Relaxed structures: GaAl5P6

In GaAl5P6, every P atom was replaced by As or Sb. Each began in the structure of GaAl5P6, and the atoms and the lattice relaxed within its symmetry.

GaAl5P6 (C222), relaxed in LDA (Quantum ESPRESSO):
{"group": "C222", "cell": {"a": 5.426, "b": 16.278, "c": 5.426}, "sites": [["Al", "2c", 0, 0.5, 0.5], ["Al", "4g", 0, 0.3334, 0], ["Al", "4h", 0, 0.1664, 0.5], ["Ga", "2a", 0, 0, 0], ["P", "4k", 0.25, 0.25, 0.2506], ["P", "8l", 0.2496, 0.0832, 0.7505]]}

GaAl5As6 (C222), relaxed in LDA (Quantum ESPRESSO):
{"group": "C222", "cell": {"a": 5.632, "b": 16.895, "c": 5.632}, "sites": [["Al", "2c", 0, 0.5, 0.5], ["Al", "4g", 0, 0.3333, 0], ["Al", "4h", 0, 0.1665, 0.5], ["As", "4k", 0.25, 0.25, 0.2506], ["As", "8l", 0.2499, 0.0833, 0.7502], ["Ga", "2a", 0, 0, 0]]}

GaAl5Sb6 (C222), relaxed in LDA (Quantum ESPRESSO):
{"group": "C222", "cell": {"a": 6.094, "b": 18.279, "c": 6.094}, "sites": [["Al", "2c", 0, 0.5, 0.5], ["Al", "4g", 0, 0.3334, 0], ["Al", "4h", 0, 0.1662, 0.5], ["Ga", "2a", 0, 0, 0], ["Sb", "4k", 0.25, 0.25, 0.2509], ["Sb", "8l", 0.249, 0.0829, 0.7513]]}

GaAl5As6 (C222), held on the lattice of GaAl5P6, relaxed in LDA (Quantum ESPRESSO):
{"group": "C222", "cell": {"a": 5.426, "b": 16.278, "c": 5.426}, "sites": [["Al", "2c", 0, 0.5, 0.5], ["Al", "4g", 0, 0.3332, 0], ["Al", "4h", 0, 0.1664, 0.5], ["As", "4k", 0.25, 0.25, 0.2508], ["As", "8l", 0.25, 0.4167, 0.7504], ["Ga", "2a", 0, 0, 0]]}
